Hexagonal TiMo2N3 from first principles

The starting structure is that of MoN (P6_3/mmc), with 1/3 of the Mo replaced by Ti in one ordered arrangement.

VASP relaxed the cell in PBEsol, with PBE PAW potentials (N, Ti_sv, Mo_sv), a 520 eV cutoff, Gaussian smearing of 0.1 eV. A copy was also relaxed with the machine-learned potential MACE-MPA-0.

Computing times, on virtual CPUs of a shared server
Method | k-points | One run
PBEsol (VASP) | 14×14×2 | 4.6 min on 1 CPU
SCAN (VASP) | 14×14×2 | 4 min on 8 CPUs
MACE-MPA-0 | n/a | under 1 s on 1 CPU
One run is the wall time to compute the 12-atom cell from scratch, at fixed geometry with those k-points, plus any analysis of its bands, orbitals and charges, which differs between methods.

A machine-learned potential finds that this structure, once disturbed, distorts and gains at least 7 meV per atom. The density of states is a broadened average over interpolated bands, and can be 20% or more from the value at the Fermi level itself.

data_TiMo2N3
_symmetry_space_group_name_H-M 'P-6m2'
_symmetry_Int_Tables_number 187
_cell_length_a 2.844
_cell_length_b 2.844
_cell_length_c 16.61
_cell_angle_alpha 90
_cell_angle_beta 90
_cell_angle_gamma 120
loop_
_atom_site_label
_atom_site_fract_x
_atom_site_fract_y
_atom_site_fract_z
N1 0.6667 0.3333 0
N2 0.3333 0.6667 0.1603
N3 0.6667 0.3333 0.3309
N4 0.3333 0.6667 0.5
Ti1 0 0 0.0802
Mo1 0 0 0.2456
Mo2 0 0 0.4153

Property | PBEsol | MACE-MPA-0
Formation energy (eV/atom) | −0.994 | −0.762
Volume per atom (Å³) | 9.70 | 9.94
Bulk modulus (GPa) | n/a | 364
Density of states within 0.4 eV of E_F (states/eV per atom) | 0.44 | n/a

It has no band gap in PBEsol, and the states at the Fermi level are mainly Mo d and Ti d.

At 0 K, MACE-MPA-0 finds it unstable, with imaginary vibration in a supercell of 48 atoms (down to 78i cm⁻¹).